AgTaF6 (R-3m)

This crystal was derived from TlTaF6 (R-3m) by replacing Tl by Ag.

Structure relaxed by r2SCAN in our DFT code. Also run on that structure: G0W0@HSE06 (VASP). Relaxed separately: PBEsol (our DFT code).

Computing times, on virtual CPUs of a shared AMD EPYC server
Method | k-points | One run
r2SCAN (our DFT code) | 5×5×5 | 18 s on 1 CPU
PBEsol (our DFT code) | 5×5×5 | 16 s on 1 CPU
rSCAN (GPAW) | 5×5×5 | not given
TASK (VASP) | 5×5×5 | not given
HSE06 (our DFT code) | 3×3×3 | 26 s on 1 CPU
CAM-B3LYP+SOC (our DFT code) | 3×3×3 | 91 s on 2 CPUs
G0W0@HSE06 (VASP) | 2×2×2 | not given
evGW@r2SCAN (VASP) | 2×2×2 | not given
G0W0+BSE (VASP) | 4×4×4 | not given
One run is the wall time to compute the 8-atom cell from scratch, at fixed geometry with those k-points, plus any analysis of its bands, orbitals and charges, which differs between methods. The time of a method with +BSE in its name includes its semilocal bands and screening, but not the run whose gap it borrows.

A machine-learned potential finds that this structure, once disturbed, distorts and gains at least 52 meV per atom. The G0W0@HSE06 gap is rough, as its basis and k-mesh aren't fully converged.

The crystal is trigonal (R-3m). Its primitive cell in POSCAR format:
AgTaF6
1.0
3.6342 2.0982 2.4341
-3.6342 2.0982 2.4341
0 -4.1964 2.4341
F Ta Ag
6 1 1
Direct
0.7761 0.4091 0.7761
0.2239 0.5909 0.2239
0.7761 0.7761 0.4091
0.2239 0.2239 0.5909
0.4091 0.7761 0.7761
0.5909 0.2239 0.2239
0.5 0.5 0.5
0 0 0

Band gap (eV): r2SCAN gives 4.10, G0W0@HSE06 gives 7.84, PBEsol gives 3.43
Formation energy (eV/atom): r2SCAN gives −2.936, PBEsol gives −2.646
Volume per atom (Å³): r2SCAN gives 13.92, PBEsol gives 14.14
Mean static permittivity: r2SCAN gives 14.9

In r2SCAN the gap is indirect; the valence edge is mainly Ag d; the conduction edge is mainly Ag s. evGW@r2SCAN tends to overestimate gaps. The self-consistent evGW@r2SCAN in the program VASP gives a band gap of 8.48 eV. LDA in the program GPAW disagrees on the volume per atom, giving 12.52 Å³. The machine-learned potential SevenNet-l3i5 disagrees on the volume per atom, giving 15.46 Å³. TASK in the program GPAW has no result, as it didn't converge within the allowed steps. Excitons were added by the Bethe-Salpeter equation (G0W0+BSE, in VASP), on PBEsol bands moved rigidly to the gap of G0W0@HSE06. In tests, such excitons' binding energies lay up to 35% above those of published calculations. The ions are held still. In a polar crystal their screening weakens the real binding, at times severalfold if it is well under 1 eV. The equation's k-mesh and limited bands can put its refractive index 5% off, or 10% near the absorption edge. Too narrow a borrowed gap puts the excitons too low by as much, and an index too high. In G0W0+BSE, the lowest direct exciton's binding energy is 2.68 eV and the mean refractive index at 589 nm is 1.60. The binding energy counts from the smallest direct gap, and that exciton is dark or weak.

A sample of this composition has been made, with a cell that fits P42/mcm (quoted by Mazej et al., 2007).

At 0 K, r2SCAN finds it unstable, with imaginary vibration at the zone centre (down to 55i cm⁻¹).